Relaxed structures: Ti3HfCN3

Biaxial strain was applied to Ti3HfCN3 in the (100) plane. Positive strain is tensile. Indices refer to the conventional cell of the ordered crystal (Amm2). The atoms and the rest of the lattice relaxed, so that the only stress is the imposed one.

Ti3HfCN3 (Amm2), relaxed in PBE (VASP):
{"group": "Amm2", "cell": {"a": 3.087, "b": 8.7, "c": 6.164}, "sites": [["C", "2b", 0.5, 0, 0.7417], ["Hf", "2a", 0, 0, 0.0019], ["N", "2b", 0.5, 0, 0.2579], ["N", "4d", 0, 0.2463, 0.4995], ["Ti", "2a", 0, 0, 0.5024], ["Ti", "4e", 0.5, 0.2444, 0.7486]]}

Ti3HfCN3 (Amm2), +0.75% biaxial strain in the (100) plane, relaxed in PBE (VASP):
{"group": "Amm2", "cell": {"a": 3.073, "b": 8.765, "c": 6.211}, "sites": [["C", "2b", 0.5, 0, 0.2582], ["Hf", "2a", 0, 0, 0.9978], ["N", "2b", 0.5, 0, 0.7421], ["N", "4d", 0, 0.2467, 0.5006], ["Ti", "2a", 0, 0, 0.4977], ["Ti", "4e", 0.5, 0.2436, 0.2515]]}

Ti3HfCN3 (Amm2), +1.5% biaxial strain in the (100) plane, relaxed in PBE (VASP):
{"group": "Amm2", "cell": {"a": 3.06, "b": 8.83, "c": 6.257}, "sites": [["C", "2b", 0.5, 0, 0.2582], ["Hf", "2a", 0, 0, 0.9975], ["N", "2b", 0.5, 0, 0.7421], ["N", "4d", 0, 0.247, 0.5006], ["Ti", "2a", 0, 0, 0.4977], ["Ti", "4e", 0.5, 0.2427, 0.2517]]}

Ti3HfCN3 (Amm2), +2.25% biaxial strain in the (100) plane, relaxed in PBE (VASP):
{"group": "Amm2", "cell": {"a": 3.048, "b": 8.896, "c": 6.303}, "sites": [["C", "2b", 0.5, 0, 0.7419], ["Hf", "2a", 0, 0, 0.0029], ["N", "2b", 0.5, 0, 0.2579], ["N", "4d", 0, 0.2474, 0.4994], ["Ti", "2a", 0, 0, 0.5022], ["Ti", "4e", 0.5, 0.2418, 0.7482]]}

Ti3HfCN3 (Amm2), +2.25% biaxial strain in the (100) plane, other dimensions held, relaxed in PBE (VASP):
{"group": "Amm2", "cell": {"a": 3.087, "b": 8.896, "c": 6.303}, "sites": [["C", "2b", 0.5, 0, 0.7423], ["Hf", "2a", 0, 0, 0.0027], ["N", "2b", 0.5, 0, 0.2572], ["N", "4d", 0, 0.2473, 0.4995], ["Ti", "2a", 0, 0, 0.5025], ["Ti", "4e", 0.5, 0.2421, 0.7481]]}
